Relaxed structures: Sn3SiGe4

One point defect at a time was put into Sn3SiGe4: Ge vacancy (site 1 of 8); Ge vacancy (site 8 of 8); Sn vacancy (site 1 of 6). The perfect cell has 48 atoms. Its lattice was held, and the atoms relaxed.

Sn3SiGe4 (Cm), relaxed in r2SCAN:
{"group": "Cm", "cell": {"a": 7.327, "b": 4.231, "c": 27.902, "beta": 95.02}, "sites": [["Ge", "2a", 0.0002, 0.5, 0.5007], ["Ge", "2a", 0.0892, 0, 0.2675], ["Ge", "2a", 0.1292, 0.5, 0.8875], ["Ge", "2a", 0.2174, 0.5, 0.1523], ["Ge", "2a", 0.2469, 0.5, 0.2407], ["Ge", "2a", 0.2527, 0, 0.7582], ["Ge", "2a", 0.3765, 0.5, 0.6295], ["Ge", "2a", 0.4999, 0.5, 0.9995], ["Si", "2a", 0.3417, 0, 0.0249], ["Si", "2a", 0.4709, 0.5, 0.9126], ["Sn", "2a", 0.0972, 0.5, 0.7917], ["Sn", "2a", 0.1209, 0, 0.3626], ["Sn", "2a", 0.221, 0, 0.6631], ["Sn", "2a", 0.3447, 0.5, 0.5344], ["Sn", "2a", 0.3729, 0, 0.1187], ["Sn", "2a", 0.4688, 0, 0.4062]]}

Sn3SiGe4 (Cm), relaxed in PBEsol:
{"group": "Cm", "cell": {"a": 7.299, "b": 4.214, "c": 27.926, "beta": 95.0}, "sites": [["Ge", "2a", 0.0001, 0, 0.0006], ["Ge", "2a", 0.1234, 0, 0.3701], ["Ge", "2a", 0.2472, 0.5, 0.2414], ["Ge", "2a", 0.2533, 0, 0.7598], ["Ge", "2a", 0.2827, 0, 0.8482], ["Ge", "2a", 0.3708, 0, 0.1121], ["Ge", "2a", 0.4111, 0.5, 0.7333], ["Ge", "2a", 0.4997, 0, 0.499], ["Si", "2a", 0.0292, 0, 0.0873], ["Si", "2a", 0.1584, 0.5, 0.9756], ["Sn", "2a", 0.031, 0.5, 0.5933], ["Sn", "2a", 0.1273, 0.5, 0.882], ["Sn", "2a", 0.155, 0, 0.4649], ["Sn", "2a", 0.2788, 0.5, 0.3362], ["Sn", "2a", 0.3795, 0.5, 0.6384], ["Sn", "2a", 0.4026, 0, 0.2077]]}
